Crystal record: CaFeZn (Pmc21)

The starting structure is that of EuPdZn (P21/m), with Pd replaced by Fe, and Eu replaced by Ca.

VASP relaxed the atoms and the lattice in PBE, with PBE PAW potentials (Ca_pv, Fe_pv, Zn), a 520 eV cutoff, Gaussian smearing of 0.1 eV and 7×4×2 k-points along the computed cell's own vectors. The spins are collinear and spin–orbit coupling is left out, so no moment has an orbital part. An atom's moment is the part within a sphere round it, so the atoms' moments needn't add up to the cell's. In a test, such moments on V to Ni lay typically 0.2 to 0.4 μB from measured ordered moments. In a test, a search of spin orders like the one below ended with antiparallel spins for three in four known antiferromagnets, and with parallel ones for seven in eight ferromagnets.

Computing times, on virtual CPUs of a shared server
Method | k-points | Work | Runs | Total CPU time
PBE (VASP) | 7×4×2 | 1 cell of 24 atoms, relaxed | 9 | 11 h
A total includes any relaxation, mostly from another method's geometry, and further runs for band edges, spin states, other properties or references, whose cells and meshes can differ.

The atoms moved far, or the cell changed much in shape, as it relaxed. So its bonds may not be those of the starting structure. The relaxed crystal lies within 0.1 Å of the higher symmetry Pnma. In a test of crystals so near a higher symmetry, about one in twenty had stopped over 1 meV per atom short of its minimum. The PBE formation energy is against the pure elements, each relaxed by the same method, and has no fitted corrections. In a test on known compounds, such values lay typically 0.05 eV per atom from measured enthalpies, and over 0.18 in one case of ten.

The crystal is orthorhombic (Pmc21). Its 24-atom cell in fractional coordinates:
a, b, c = 3.788, 7.522, 17.551 Å; α, β, γ = 90°, 90°, 90°
Ca 0.75 0.0461 0.8445
Ca 0.75 0.5461 0.9055
Ca 0.25 0.9551 0.6544
Ca 0.25 0.4551 0.5956
Ca 0.75 0.0461 0.3445
Ca 0.75 0.5461 0.4055
Ca 0.25 0.9551 0.1544
Ca 0.25 0.4551 0.0956
Fe 0.75 0.5872 0.7294
Fe 0.75 0.0872 0.5206
Fe 0.25 0.4113 0.7731
Fe 0.25 0.9113 0.9769
Fe 0.75 0.5872 0.2294
Fe 0.75 0.0872 0.0206
Fe 0.25 0.4113 0.2731
Fe 0.25 0.9113 0.4769
Zn 0.75 0.2616 0.6989
Zn 0.75 0.7615 0.5511
Zn 0.25 0.7387 0.8019
Zn 0.25 0.2387 0.9481
Zn 0.75 0.2616 0.1989
Zn 0.75 0.7615 0.0511
Zn 0.25 0.7387 0.3019
Zn 0.25 0.2387 0.4481

Spin moments in μB, in the same order of atoms:
PBE: 0.04 −0.04 −0.09 −0.09 −0.04 0.04 0.09 0.09 2.48 2.48 2.48 −2.48 −2.48 −2.48 −2.48 2.48 −0.06 −0.06 −0.04 0.04 0.06 0.06 0.04 −0.04

Net spin moment of the 24-atom cell: PBE gives 0.00 μB
Formation energy: PBE gives 0.088 eV/atom
Volume: PBE gives 20.84 Å³ per atom

In PBE the state given has antiparallel spins that cancel, and no gap or one of under 0.1 eV. Its spins started with sizes of 3 μB on Fe. The cell was doubled to hold this order. The crystal was first relaxed from a start with parallel spins, and two other patterns of signs were then tried at that geometry. The lower lay 12 meV per atom of Fe below the first state, so it was relaxed in its turn and is the one given. The first had parallel spins, with a net moment of 18.70 μB for this cell. An order that wasn't tried may lie lower. The relaxation kept the symmetry of the atoms and their starting spins. Any distortions of under 0.02 Å were then averaged out. The crystal started in the space group P21/m and ended in Pmc21. That change may belong to this one state at 0 K, and need not be seen in a sample.

As the formation energy is positive, the crystal is unstable against its elements in this method.